Relaxed structures: Ti3NbCo8

One point defect at a time was put into Ti3NbCo8: Ti vacancy (next to 12 Co, 2 Nb and 2 Ti); Ti vacancy (next to 12 Co and 4 Ti). The perfect cell has 24 atoms. Its lattice was held, and the atoms relaxed.

A neutral Ti vacancy (next to 12 Co, 2 Nb and 2 Ti) in Ti3NbCo8 (P-4m2), 24-atom cell, relaxed in PBEsol (VASP):
{"group": "Fmm2", "cell": {"a": 9.288, "b": 9.288, "c": 13.135}, "sites": [["Co", "8c", 0, 0.1231, 0.3117], ["Co", "8c", 0, 0.1299, 0.816], ["Co", "8d", 0.1229, 0, 0.9381], ["Co", "8d", 0.13, 0, 0.4335], ["Co", "16e", 0.1244, 0.248, 0.1888], ["Co", "16e", 0.2466, 0.1247, 0.061], ["Nb", "8d", 0.2293, 0, 0.7401], ["Ti", "4a", 0, 0, 0.1227], ["Ti", "8b", 0.25, 0.25, 0.3772], ["Ti", "8c", 0, 0.2259, 0.5112]]}

A neutral Ti vacancy (next to 12 Co and 4 Ti) in Ti3NbCo8 (P-4m2), 24-atom cell, relaxed in PBEsol (VASP):
{"group": "I-42m", "cell": {"a": 6.567, "c": 13.135}, "sites": [["Co", "8i", 0.1228, 0.1228, 0.688], ["Co", "8i", 0.1296, 0.1296, 0.1914], ["Co", "16j", 0.1202, 0.3705, 0.5641], ["Nb", "4d", 0, 0.5, 0.25], ["Ti", "2b", 0, 0, 0.5], ["Ti", "8i", 0.2231, 0.2231, 0.8901]]}
